Monoclinic In2AlGaS2Te2 from first principles

In2AlGaS2Te2 was modelled from InGaSTe (Pm; itself made from InS by substitution) by replacing 50% of the Ga by Al in an ordered pattern.

Our DFT code relaxed the cell in PBEsol, with our DFT code's soft PAW datasets, plane waves to 420 eV, Gaussian smearing of 0.02 eV. That geometry also served for the hybrid HSE06 (VASP). A copy was also relaxed with vdW-DF3-opt1 (Quantum ESPRESSO).

Computing times, on virtual CPUs of a shared AMD EPYC server
Method | k-points | One run
PBEsol (our DFT code) | 5×6×3 | 41 s on 1 CPU
vdW-DF3-opt1 (Quantum ESPRESSO) | 5×6×3 | not given
HSE06 (VASP) | 3×4×1 | not given
One run is the wall time to compute the 8-atom cell from scratch, at fixed geometry with those k-points, plus any analysis of its bands, orbitals and charges, which differs between methods.

Spin-orbit coupling is left out of the properties listed below, though the crystal holds Te. The formation energy's elemental references include the S8 molecule. vdW-DF3-opt1 is a nonlocal van der Waals functional of the third generation, whose exchange and kernel were fitted together to molecular dimers. vdW-DF3-opt1 typically makes a semiconductor's gap 1.2 eV too narrow.

data_In2AlGaS2Te2
_symmetry_space_group_name_H-M 'Pm'
_symmetry_Int_Tables_number 6
_cell_length_a 4.635
_cell_length_b 4.059
_cell_length_c 10.749
_cell_angle_alpha 90
_cell_angle_beta 90.96
_cell_angle_gamma 90
loop_
_atom_site_label
_atom_site_fract_x
_atom_site_fract_y
_atom_site_fract_z
S1 0.4043 0.5 0.1526
S2 0.9598 0 0.3289
Al1 0.9103 0 0.8996
Ga1 0.1171 0 0.1232
In1 0.4376 0.5 0.6079
In2 0.6308 0.5 0.3642
Te1 0.5288 0.5 0.8707
Te2 0.0112 0 0.6529

Band gap (eV): PBEsol gives 0.72, HSE06 gives 1.28, vdW-DF3-opt1 gives 0.67
Formation energy (eV/atom): PBEsol gives −0.378, vdW-DF3-opt1 gives −0.434
Volume per atom (Å³): PBEsol gives 25.27, vdW-DF3-opt1 gives 25.59
Mean static permittivity: PBEsol gives 23.6

In PBEsol the gap is indirect. r2SCAN in our DFT code has no result, as its relaxation didn't settle in 14 steps. r2SCAN in the program VASP has no result, as its relaxation didn't settle in 14 steps.

At 0 K, PBEsol finds no imaginary vibration at the zone centre. Its PBEsol energy of mixing from InGaSTe and InAlSTe in the Pm structure is +15 meV/atom.